Relaxed structures: Y2Co2Ga

Films of Y2Co2Ga with (100) faces were cut to different thicknesses. Each has the bulk's composition, and bare surfaces. Indices refer to the conventional cell of the ordered crystal (Cmmm). The in-plane lattice was held at the bulk's, and all atoms relaxed.

Y2Co2Ga (Cmmm), spin-polarized, relaxed in r2SCAN (doubtful):
{"group": "Cmmm", "cell": {"a": 3.761, "b": 13.292, "c": 3.889}, "sites": [["Co", "4j", 0, 0.2948, 0.5], ["Ga", "2c", 0, 0.5, 0.5], ["Y", "4i", 0, 0.1299, 0]]}

The (100) surface of Y2Co2Ga (Cmmm), 3.7 Å film, spin-polarized, relaxed in PBEsol:
10
Lattice="12.8326 0 0 0 3.8499 0 0 0 14.8532" pbc="T T F"
Y 4.444 0 6.315
Y 8.388 0 6.315
Co 2.28 1.925 6.866
Co 10.553 1.925 6.866
Ga 0 1.925 7.015
Ga 6.416 1.925 7.838
Co 4.136 1.925 7.988
Co 8.696 1.925 7.988
Y 1.972 0 8.538
Y 10.861 0 8.538

The (100) surface of Y2Co2Ga (Cmmm), 3.7 Å film, spin-polarized, relaxed in r2SCAN (doubtful):
10
Lattice="13.2915 0 0 0 3.8894 0 0 0 14.8532" pbc="T T F"
Y 4.598 0 6.25
Y 8.694 0 6.25
Co 2.401 1.945 6.825
Co 10.891 1.945 6.825
Ga 0 1.945 7.22
Ga 6.646 1.945 7.633
Co 4.245 1.945 8.028
Co 9.047 1.945 8.028
Y 2.048 0 8.603
Y 11.243 0 8.603

The (100) surface of Y2Co2Ga (Cmmm), 5.6 Å film, spin-polarized, relaxed in PBEsol:
15
Lattice="12.8326 0 0 0 3.8499 0 0 0 16.7064" pbc="T T F"
Ga 0 1.925 6.536
Y 4.562 0 6.557
Y 8.271 0 6.557
Co 2.462 1.925 6.645
Co 10.37 1.925 6.645
Y 1.71 0 8.353
Y 11.122 0 8.353
Co 3.942 1.925 8.353
Ga 6.416 1.925 8.353
Co 8.89 1.925 8.353
Y 4.562 0 10.149
Y 8.271 0 10.149
Co 2.462 1.925 10.061
Co 10.37 1.925 10.061
Ga 0 1.925 10.17

The (100) surface of Y2Co2Ga (Cmmm), 5.6 Å film, spin-polarized, relaxed in r2SCAN (doubtful):
15
Lattice="13.2915 0 0 0 3.8894 0 0 0 16.7064" pbc="T T F"
Co 2.584 1.945 6.539
Co 10.707 1.945 6.539
Y 4.813 0 6.592
Y 8.478 0 6.592
Ga 0 1.945 6.594
Y 1.731 0 8.353
Y 11.561 0 8.353
Co 3.885 1.945 8.353
Ga 6.646 1.945 8.353
Co 9.406 1.945 8.353
Y 4.813 0 10.115
Y 8.478 0 10.115
Ga 0 1.945 10.112
Co 2.584 1.945 10.168
Co 10.707 1.945 10.168

The (100) surface of Y2Co2Ga (Cmmm), 7.4 Å film, spin-polarized, relaxed in PBEsol:
20
Lattice="12.8326 0 0 0 3.8499 0 0 0 18.5596" pbc="T T F"
Y 4.519 0 6.524
Y 8.313 0 6.524
Ga 0 1.925 6.571
Co 2.388 1.925 6.686
Co 10.444 1.925 6.686
Ga 6.416 1.925 8.195
Co 3.908 1.925 8.286
Co 8.925 1.925 8.286
Y 1.694 0 8.416
Y 11.138 0 8.416
Y 4.722 0 10.143
Y 8.111 0 10.143
Co 2.508 1.925 10.274
Co 10.324 1.925 10.274
Ga 0 1.925 10.365
Co 4.028 1.925 11.874
Co 8.804 1.925 11.874
Y 1.897 0 12.036
Y 10.936 0 12.036
Ga 6.416 1.925 11.989

The (100) surface of Y2Co2Ga (Cmmm), 7.4 Å film, spin-polarized, relaxed in r2SCAN (doubtful):
20
Lattice="13.2915 0 0 0 3.8894 0 0 0 18.5596" pbc="T T F"
Co 2.502 1.945 6.539
Co 10.79 1.945 6.539
Y 4.792 0 6.557
Y 8.499 0 6.557
Ga 0 1.945 6.614
Ga 6.646 1.945 8.224
Co 3.877 1.945 8.265
Co 9.415 1.945 8.265
Y 1.708 0 8.408
Y 11.583 0 8.408
Y 4.938 0 10.152
Y 8.354 0 10.152
Ga 0 1.945 10.336
Co 2.769 1.945 10.294
Co 10.523 1.945 10.294
Ga 6.646 1.945 11.946
Y 1.854 0 12.003
Y 11.438 0 12.003
Co 4.144 1.945 12.021
Co 9.147 1.945 12.021
